Relaxed structures: InBi

In InBi, a fraction x of the Bi atoms was replaced by P. Every composition used one cell of 16 atoms with 8 of these sites, and the atoms and the lattice relaxed.

In8Bi7P (Imm2), relaxed in PBEsol (Quantum ESPRESSO):
{"group": "Imm2", "cell": {"a": 9.362, "b": 11.533, "c": 11.342}, "sites": [["Bi", "2a", 0, 0, 0.1829], ["Bi", "2a", 0, 0, 0.8205], ["Bi", "2b", 0, 0.5, 0.3234], ["Bi", "8e", 0.2485, 0.1808, 0.4966], ["In", "4c", 0.2296, 0.5, 0.8109], ["In", "4c", 0.25, 0.5, 0.1755], ["In", "4d", 0, 0.1781, 0.0027], ["In", "4d", 0, 0.3335, 0.5152], ["P", "2b", 0, 0.5, 0.6783]]}

In8Bi3P5 (C2), unstable to distortion according to a learned potential, relaxed in PBEsol (Quantum ESPRESSO):
{"group": "C2", "cell": {"a": 13.828, "b": 10.592, "c": 8.77, "beta": 128.78}, "sites": [["Bi", "2a", 0, 0.3165, 0], ["Bi", "4c", 0.1781, 0.0011, 0.931], ["In", "4c", 0.0119, 0.8124, 0.2657], ["In", "4c", 0.022, 0.175, 0.2919], ["In", "4c", 0.1689, 0.4994, 0.6527], ["In", "4c", 0.1744, 0.5168, 0.1868], ["P", "2a", 0, 0.6866, 0], ["P", "2b", 0, 0.3218, 0.5], ["P", "2b", 0, 0.675, 0.5], ["P", "4c", 0.1877, 0.9953, 0.4418]]}

In4BiP3 (Imma), relaxed in PBEsol (Quantum ESPRESSO):
{"group": "Imma", "cell": {"a": 8.613, "b": 10.31, "c": 10.725}, "sites": [["Bi", "4e", 0, 0.25, 0.571], ["In", "8h", 0, 0.0636, 0.766], ["In", "8i", 0.236, 0.25, 0.0822], ["P", "4e", 0, 0.25, 0.9377], ["P", "8g", 0.25, 0.0708, 0.25]]}

InP (P42/mnm), relaxed in r2SCAN (VASP):
{"group": "P4_2/mnm", "cell": {"a": 7.201, "c": 4.184}, "sites": [["In", "4f", 0.1777, 0.1777, 0], ["P", "4g", 0.1816, 0.8184, 0]]}
